Monoclinic MnSnSbAsO8 from first principles

This crystal was built from MnSnAs2O8 (C2/m; itself made from CrVO4 by substitution) by replacing 50% of the As by Sb in an ordered pattern.

VASP relaxed the cell in PBE, with PBE PAW potentials (O, Mn_pv, As, Sn_d, Sb), a 520 eV cutoff, Gaussian smearing of 0.1 eV. A copy was also relaxed with the machine-learned potential PET-OMat-S.

Computing times, on virtual CPUs of a shared server
Method | k-points | One run
PBE (VASP) | 7×7×5 | 3.6 min on 8 CPUs
r2SCAN (VASP) | 7×7×5 | 9.1 min on 8 CPUs
PET-OMat-S | n/a | under 1 s on 1 CPU
One run is the wall time to compute the 12-atom cell from scratch, at fixed geometry with those k-points, plus any analysis of its bands, orbitals and charges, which differs between methods.

The density of states is a broadened average over interpolated bands, and can be 20% or more from the value at the Fermi level itself. The orbitals' densities at the program's own Fermi level add up to more than the PBE density of states. Two such values in three are over 10% too low, and some by half. PBE often misses the gap of magnetic compounds like this one. The formation energy's elemental references include antiferromagnetic fcc Mn. The spins were started parallel, and another order may lie lower.

Property | PBE | PET-OMat-S
Formation energy (eV/atom) | −1.297 | n/a
Spin moment per atom (μB) | 0.41 | n/a
Volume per atom (Å³) | 14.14 | 14.21
Bulk modulus (GPa) | n/a | 60
Density of states within 0.4 eV of E_F (states/eV per atom) | 0.11 | n/a

It has no band gap in PBE, and the states at the Fermi level are mainly Mn d and O p.

At 0 K, PET-OMat-S finds no imaginary vibration in a supercell of 48 atoms. Its PBE energy of mixing from MnSnAs2O8 and MnSnSb2O8 in the C2/m structure is +13 meV/atom.

The crystal is monoclinic (Cm). Its primitive cell in extended XYZ format, in Å:
12
Lattice="4.2731 -2.8966 -0.0921 4.2731 2.8966 -0.0921 -0.1429 0 6.8565" pbc="T T T"
O 3.993 1.411 1.74
O 4.342 -1.567 4.945
O 4.342 1.567 4.945
O 3.993 -1.411 1.74
O 1.978 0 3.173
O 6.493 0 6.556
O 6.432 0 3.322
O 2.004 0 0.307
Mn -0.105 0 6.847
Sb 5.49 0 4.975
As 2.926 0 1.724
Sn 8.46 0 3.189